Relaxed structures: GaAl3As4

In GaAl3As4, every Al atom was replaced by B or In. Each began in the structure of GaAl3As4, and the atoms and the lattice relaxed within its symmetry.

GaAl3As4 (Pmm2), relaxed in PBEsol (GPAW):
{"group": "Pmm2", "cell": {"a": 4.025, "b": 8.05, "c": 5.675}, "sites": [["Al", "1b", 0, 0.5, 0.0004], ["Al", "2h", 0.5, 0.25, 0.5], ["As", "1c", 0.5, 0, 0.2512], ["As", "1d", 0.5, 0.5, 0.2501], ["As", "2g", 0, 0.2506, 0.7492], ["Ga", "1a", 0, 0, 0.9998]]}

GaB3As4 (Pmm2), relaxed in PBEsol (GPAW):
{"group": "Pmm2", "cell": {"a": 3.51, "b": 7.106, "c": 5.027}, "sites": [["As", "1c", 0.5, 0, 0.3113], ["As", "1d", 0.5, 0.5, 0.2325], ["As", "2g", 0, 0.2773, 0.732], ["B", "1b", 0, 0.5, 0.9946], ["B", "2h", 0.5, 0.2666, 0.4995], ["Ga", "1a", 0, 0, 0.9988]]}
